Computed properties of SrCa3Ag6Ga2 (R3m)

SrCa3Ag6Ga2 was derived from Ca2Mg3Ga (R-3m) by replacing 25% of the Ca by Sr in an ordered pattern, then replacing Mg by Ag.

The DFT code relaxed the cell in r2SCAN, with the DFT code's soft PAW datasets, plane waves to 500 eV, Gaussian smearing of 0.1 eV. A copy was also relaxed with the hybrid HSE06, PBEsol and the machine-learned potential PET-OMat-S.

Computing times, on virtual CPUs of a shared AMD EPYC server
Method | k-points | One run
r2SCAN | 6×6×6 | 2 min on 1 CPU
PBEsol | 6×6×6 | 88 s on 1 CPU
r2SCAN+SOC | 6×6×6 | 1.9 min on 4 CPUs
HSE06 | 6×6×6 | 2.1 min on 12 CPUs
PET-OMat-S | n/a | under 1 s on 1 CPU
One run is the wall time to compute the 12-atom cell from scratch, at fixed geometry with those k-points, plus any analysis of its bands, orbitals and charges, which differs between methods.

HSE06 tends to make a metal's bands too wide and its moments too large, so a GGA is often nearer to measurement. The density of states is a broadened average over interpolated bands, and can be 20% or more from the value at the Fermi level itself.

Trigonal, R3m (No. 160, hexagonal axes), with a = 5.771 Å, c = 27.388 Å
Ag 9b (0.1672, 0.3344, 0.0820), 9b (0.5001, 0.0002, 0.2514)
Sr 3a (0, 0, 0.1876)
Ca 3a (0, 0, 0.6864), 3a (0, 0, 0.3149), 3a (0, 0, 0.8118)
Ga 3a (0, 0, 0.0000), 3a (0, 0, 0.4992)

Property | r2SCAN | HSE06 | PBEsol | PET-OMat-S
Formation energy (eV/atom) | −0.303 | −0.283 | −0.326 | −0.327
Volume per atom (Å³) | 21.94 | 22.73 | 21.21 | 22.68
Bulk modulus (GPa) | n/a | n/a | 61 | 49
Density of states within 0.4 eV of E_F (states/eV per atom) | 0.46 | 0.41 | 0.49 | n/a
Highest phonon at Γ (cm⁻¹) | 186 | n/a | 191 | 175

It has no band gap in r2SCAN. It has none in HSE06 either.

At 0 K, r2SCAN finds no imaginary vibration at the zone centre.